Relaxed structures: NbNi9Cu2

In NbNi9Cu2, one Nb atom in 4 was replaced by V or Mo. All runs used one cell of 48 atoms, in which the atoms and the lattice relaxed.

NbNi9Cu2 (P4/mmm), spin-polarized, relaxed in r2SCAN:
{"group": "P4/mmm", "cell": {"a": 3.567, "c": 10.525}, "sites": [["Cu", "2g", 0, 0, 0.339], ["Nb", "1a", 0, 0, 0], ["Ni", "1c", 0.5, 0.5, 0], ["Ni", "2e", 0, 0.5, 0.5], ["Ni", "2h", 0.5, 0.5, 0.337], ["Ni", "4i", 0, 0.5, 0.1737]]}

NbNi9Cu2 (P4/mmm), spin-polarized, relaxed in PBEsol:
{"group": "P4/mmm", "cell": {"a": 3.553, "c": 10.491}, "sites": [["Cu", "2g", 0, 0, 0.339], ["Nb", "1a", 0, 0, 0], ["Ni", "1c", 0.5, 0.5, 0], ["Ni", "2e", 0, 0.5, 0.5], ["Ni", "2h", 0.5, 0.5, 0.337], ["Ni", "4i", 0, 0.5, 0.1732]]}

V substituting for Nb in NbNi9Cu2 (P4/mmm), 1 in 4, spin-polarized, relaxed in r2SCAN:
{"group": "I4/mmm", "cell": {"a": 7.101, "c": 21.055}, "sites": [["Cu", "4e", 0, 0, 0.1701], ["Cu", "4e", 0, 0, 0.3306], ["Cu", "8g", 0, 0.5, 0.1682], ["Nb", "2b", 0, 0, 0.5], ["Nb", "4c", 0, 0.5, 0], ["Ni", "8h", 0.2453, 0.2453, 0], ["Ni", "16m", 0.2492, 0.2492, 0.168], ["Ni", "16n", 0, 0.2449, 0.0853], ["Ni", "16n", 0, 0.2502, 0.4137], ["Ni", "16n", 0, 0.2512, 0.2502], ["V", "2a", 0, 0, 0]]}

V substituting for Nb in NbNi9Cu2 (P4/mmm), 1 in 4, spin-polarized, relaxed in PBEsol:
{"group": "I4/mmm", "cell": {"a": 7.075, "c": 20.983}, "sites": [["Cu", "4e", 0, 0, 0.17], ["Cu", "4e", 0, 0, 0.3307], ["Cu", "8g", 0, 0.5, 0.1683], ["Nb", "2b", 0, 0, 0.5], ["Nb", "4c", 0, 0.5, 0], ["Ni", "8h", 0.2454, 0.2454, 0], ["Ni", "16m", 0.2492, 0.2492, 0.168], ["Ni", "16n", 0, 0.2451, 0.0851], ["Ni", "16n", 0, 0.2502, 0.4139], ["Ni", "16n", 0, 0.251, 0.2502], ["V", "2a", 0, 0, 0]]}

Mo substituting for Nb in NbNi9Cu2 (P4/mmm), 1 in 4, spin-polarized, relaxed in r2SCAN:
{"group": "I4/mmm", "cell": {"a": 7.121, "c": 21.048}, "sites": [["Cu", "4e", 0, 0, 0.1701], ["Cu", "4e", 0, 0, 0.3305], ["Cu", "8g", 0, 0.5, 0.1687], ["Mo", "2a", 0, 0, 0], ["Nb", "2b", 0, 0, 0.5], ["Nb", "4c", 0, 0.5, 0], ["Ni", "8h", 0.2475, 0.2475, 0], ["Ni", "16m", 0.2498, 0.2498, 0.1683], ["Ni", "16n", 0, 0.2473, 0.086], ["Ni", "16n", 0, 0.2499, 0.4135], ["Ni", "16n", 0, 0.2508, 0.2501]]}

Mo substituting for Nb in NbNi9Cu2 (P4/mmm), 1 in 4, spin-polarized, relaxed in PBEsol:
{"group": "I4/mmm", "cell": {"a": 7.095, "c": 20.981}, "sites": [["Cu", "4e", 0, 0, 0.1701], ["Cu", "4e", 0, 0, 0.3305], ["Cu", "8g", 0, 0.5, 0.1688], ["Mo", "2a", 0, 0, 0], ["Nb", "2b", 0, 0, 0.5], ["Nb", "4c", 0, 0.5, 0], ["Ni", "8h", 0.2476, 0.2476, 0], ["Ni", "16m", 0.2497, 0.2497, 0.1683], ["Ni", "16n", 0, 0.2474, 0.0858], ["Ni", "16n", 0, 0.25, 0.4137], ["Ni", "16n", 0, 0.2508, 0.2501]]}
